Relaxed structures: Hf3Sn2S2Se8

One point defect at a time was put into Hf3Sn2S2Se8: S vacancy; Se vacancy (site 3 of 4); Se vacancy (site 4 of 4). The perfect cell has 45 atoms. Its lattice was held, and the atoms relaxed.

A neutral S vacancy in Hf3Sn2S2Se8 (P-3m1), 45-atom cell, relaxed in r2SCAN+D3(BJ):
44
Lattice="0 6.4923 0 -5.6225 -3.2462 0 0 0 30.7749" pbc="T T T"
Se -5.494 -1.155 1.532
Se -3.626 2.096 1.539
Se -1.753 5.34 1.539
Se -5.552 0.854 4.572
Se -1.641 1.136 4.572
Se -3.52 4.197 5.015
Sn -3.472 0.132 6.038
Sn -5.598 2.942 6.038
Sn -1.683 3.136 6.816
S -1.776 -0.665 7.733
S -4.059 1.871 7.733
Se -3.909 -2.071 10.686
Se -2.034 1.186 10.713
Se -0.169 4.416 10.713
Hf -3.911 0.096 12.259
Hf -0.163 0.094 12.259
Hf -2.037 3.341 12.274
Se -2.037 -0.985 13.821
Se -3.914 2.258 13.821
Se -0.155 2.254 13.822
Se -3.811 -2.127 16.916
Se -1.937 1.119 16.916
Se -0.063 4.365 16.916
Hf -3.81 0.036 18.475
Hf -0.061 0.036 18.475
Hf -1.936 3.282 18.475
Se -1.934 -1.046 20.033
Se -3.809 2.2 20.033
Se -0.06 2.2 20.033
S -5.602 1.071 23.044
S -1.853 1.071 23.044
S -3.728 4.317 23.044
Sn -3.724 -0.013 24.483
Sn -5.598 3.233 24.483
Sn -1.849 3.233 24.483
Se -5.594 -1.098 26.074
Se -3.72 2.148 26.074
Se -1.845 5.395 26.074
Se -5.502 1.011 29.193
Se -1.752 1.014 29.193
Se -3.626 4.258 29.193
Hf -3.623 -0.069 30.751
Hf -5.5 3.173 30.751
Hf -1.753 3.177 30.757

A neutral S vacancy in Hf3Sn2S2Se8 (P-3m1), 45-atom cell, relaxed in rVV10:
44
Lattice="0 6.5939 0 -5.7105 -3.2969 0 0 0 30.6445" pbc="T T T"
Se -5.577 -1.175 1.555
Se -3.683 2.128 1.564
Se -1.78 5.424 1.564
Se -5.68 0.867 4.51
Se -1.687 1.19 4.51
Se -3.557 4.253 4.929
Sn -3.547 0.131 5.992
Sn -5.693 3.008 5.992
Sn -1.733 3.199 6.848
S -1.821 -0.658 7.736
S -4.147 1.907 7.736
Se -3.958 -2.11 10.607
Se -2.055 1.201 10.639
Se -0.163 4.477 10.639
Hf -3.962 0.091 12.207
Hf -0.155 0.09 12.207
Hf -2.06 3.388 12.226
Se -2.058 -1.005 13.793
Se -3.965 2.286 13.793
Se -0.144 2.282 13.795
Se -3.862 -2.166 16.824
Se -1.958 1.132 16.824
Se -0.055 4.428 16.824
Hf -3.861 0.032 18.407
Hf -0.054 0.032 18.407
Hf -1.957 3.329 18.408
Se -1.956 -1.068 19.989
Se -3.86 2.229 19.989
Se -0.052 2.229 19.989
S -5.696 1.091 22.892
S -1.889 1.091 22.892
S -3.792 4.388 22.893
Sn -3.787 -0.011 24.371
Sn -5.691 3.286 24.371
Sn -1.884 3.286 24.372
Se -5.684 -1.113 26.01
Se -3.781 2.184 26.01
Se -1.878 5.481 26.01
Se -5.587 1.026 29.038
Se -1.778 1.03 29.038
Se -3.681 4.324 29.038
Hf -3.679 -0.069 30.619
Hf -5.585 3.222 30.619
Hf -1.78 3.226 30.63

A neutral Se vacancy (site 3 of 4) in Hf3Sn2S2Se8 (P-3m1), 45-atom cell, spin-polarized, relaxed in r2SCAN+D3(BJ):
{"group": "P31m", "cell": {"a": 6.492, "c": 30.775}, "sites": [["Hf", "3c", 0, 0.3333, 0.0001], ["Hf", "3c", 0, 0.3338, 0.6008], ["Hf", "3c", 0, 0.3871, 0.4021], ["S", "1a", 0, 0, 0.7492], ["S", "2b", "1/3", "2/3", 0.7492], ["S", "3c", 0, 0.6685, 0.251], ["Se", "1a", 0, 0, 0.152], ["Se", "1a", 0, 0, 0.5501], ["Se", "1a", 0, 0, 0.9494], ["Se", "2b", "1/3", "2/3", 0.1524], ["Se", "2b", "1/3", "2/3", 0.3465], ["Se", "2b", "1/3", "2/3", 0.5496], ["Se", "2b", "1/3", "2/3", 0.9494], ["Se", "3c", 0, 0.6666, 0.0508], ["Se", "3c", 0, 0.6667, 0.8479], ["Se", "3c", 0, 0.6668, 0.6512], ["Se", "3c", 0, 0.6997, 0.4489], ["Sn", "3c", 0, 0.3327, 0.2038], ["Sn", "3c", 0, 0.3333, 0.7962]]}

A neutral Se vacancy (site 3 of 4) in Hf3Sn2S2Se8 (P-3m1), 45-atom cell, spin-polarized, relaxed in rVV10 (doubtful):
{"group": "P31m", "cell": {"a": 6.594, "c": 30.645}, "sites": [["Hf", "3c", 0, 0.3333, 0.0003], ["Hf", "3c", 0, 0.3339, 0.6007], ["Hf", "3c", 0, 0.3866, 0.4009], ["S", "1a", 0, 0, 0.7475], ["S", "2b", "1/3", "2/3", 0.7475], ["S", "3c", 0, 0.669, 0.2534], ["Se", "1a", 0, 0, 0.1509], ["Se", "1a", 0, 0, 0.549], ["Se", "1a", 0, 0, 0.9486], ["Se", "2b", "1/3", "2/3", 0.1513], ["Se", "2b", "1/3", "2/3", 0.3448], ["Se", "2b", "1/3", "2/3", 0.5484], ["Se", "2b", "1/3", "2/3", 0.9486], ["Se", "3c", 0, 0.6666, 0.052], ["Se", "3c", 0, 0.6667, 0.8495], ["Se", "3c", 0, 0.6668, 0.652], ["Se", "3c", 0, 0.6994, 0.4491], ["Sn", "3c", 0, 0.3326, 0.2045], ["Sn", "3c", 0, 0.3333, 0.796]]}

A neutral Se vacancy (site 4 of 4) in Hf3Sn2S2Se8 (P-3m1), 45-atom cell, spin-polarized, relaxed in r2SCAN+D3(BJ):
{"group": "P31m", "cell": {"a": 6.492, "c": 30.775}, "sites": [["Hf", "3c", 0, 0.3333, 0.9998], ["Hf", "3c", 0, 0.3334, 0.3988], ["Hf", "3c", 0, 0.3872, 0.6045], ["S", "1a", 0, 0, 0.7492], ["S", "2b", "1/3", "2/3", 0.7488], ["S", "3c", 0, 0.6667, 0.2505], ["Se", "1a", 0, 0, 0.1519], ["Se", "1a", 0, 0, 0.3484], ["Se", "1a", 0, 0, 0.9491], ["Se", "2b", "1/3", "2/3", 0.1519], ["Se", "2b", "1/3", "2/3", 0.3485], ["Se", "2b", "1/3", "2/3", 0.5487], ["Se", "2b", "1/3", "2/3", 0.9491], ["Se", "3c", 0, 0.6667, 0.8477], ["Se", "3c", 0, 0.6667, 0.0505], ["Se", "3c", 0, 0.6673, 0.4499], ["Se", "3c", 0, 0.7, 0.6512], ["Sn", "3c", 0, 0.3333, 0.2036], ["Sn", "3c", 0, 0.3338, 0.7962]]}

A neutral Se vacancy (site 4 of 4) in Hf3Sn2S2Se8 (P-3m1), 45-atom cell, spin-polarized, relaxed in rVV10 (doubtful):
{"group": "P31m", "cell": {"a": 6.594, "c": 30.645}, "sites": [["Hf", "3c", 0, 0.3334, 0.9999], ["Hf", "3c", 0, 0.3335, 0.3988], ["Hf", "3c", 0, 0.3859, 0.6041], ["S", "1a", 0, 0, 0.7474], ["S", "2b", "1/3", "2/3", 0.7469], ["S", "3c", 0, 0.6667, 0.2523], ["Se", "1a", 0, 0, 0.1504], ["Se", "1a", 0, 0, 0.3476], ["Se", "1a", 0, 0, 0.9481], ["Se", "2b", "1/3", "2/3", 0.1504], ["Se", "2b", "1/3", "2/3", 0.3475], ["Se", "2b", "1/3", "2/3", 0.5478], ["Se", "2b", "1/3", "2/3", 0.9481], ["Se", "3c", 0, 0.6667, 0.0515], ["Se", "3c", 0, 0.6667, 0.8492], ["Se", "3c", 0, 0.6674, 0.4509], ["Se", "3c", 0, 0.699, 0.6521], ["Sn", "3c", 0, 0.3333, 0.2039], ["Sn", "3c", 0, 0.334, 0.7959]]}
